Orthorhombic Ba3SrBi2S from first principles

This crystal was built from Sr4Bi2O (I4mm) by replacing O by S, then replacing 75% of the Sr by Ba in an ordered pattern.

HSE06: hybrid DFT (our DFT code), gave the structure
r2SCAN: meta-GGA DFT (our DFT code), relaxed for itself
r2SCAN+SOC: meta-GGA DFT (our DFT code), relaxed for itself

Computing times, on virtual CPUs of a shared AMD EPYC server
Method | k-points | One run
HSE06 (our DFT code) | 5×5×5 | 78 s on 4 CPUs
r2SCAN (our DFT code) | 5×5×5 | 74 s on 1 CPU
r2SCAN+SOC (our DFT code) | 5×5×5 | 70 s on 2 CPUs
DD-r2SCANH (our DFT code) | 3×3×3 | 59 s on 2 CPUs
One run is the wall time to compute the 7-atom cell from scratch, at fixed geometry with those k-points, plus any analysis of its bands, orbitals and charges, which differs between methods. One run of DD-r2SCANH (our DFT code) leaves out the run for its permittivity.

A machine-learned potential finds that this structure, once disturbed, distorts and gains at least 20 meV per atom. The formation energy's elemental references include the S8 molecule.

The crystal is orthorhombic (Immm). Its primitive cell in POSCAR format:
Ba3SrBi2S
1.0
0 -5.5917 0
-5.7794 0 0
2.8897 -2.7958 -9.2139
S Ba Sr Bi
1 3 1 2
Direct
0.1635 0.8365 0.6729
0.9875 0.0125 0.0251
0.3396 0.6604 0.3208
0.1635 0.3365 0.6729
0.6635 0.8365 0.6729
0.531 0.469 0.9379
0.7961 0.2039 0.4079

Property | HSE06 | r2SCAN | r2SCAN+SOC
Band gap (eV) | 1.01 | 0.90 | 0.45
Formation energy (eV/atom) | −1.399 | −1.477 | −1.461
Volume per atom (Å³) | 42.54 | 42.78 | 42.76
Harmonic-mean electron mass (m_e) | n/a | 0.278 | 0.245
Harmonic-mean hole mass (m_e) | n/a | n/a | 0.21

In HSE06 the gap is nearly direct. Local-orbital AM05 in the program SIESTA disagrees on the harmonic-mean electron mass, giving 0.078 m_e. PBEsol in the program Quantum ESPRESSO disagrees on the harmonic-mean electron mass, giving 0.080 m_e. PBEsol+D4 in our DFT code has no result, as its dispersion term jumps near this geometry.

At 0 K, local-orbital AM05 in the program SIESTA finds a vibration that is very soft or unstable.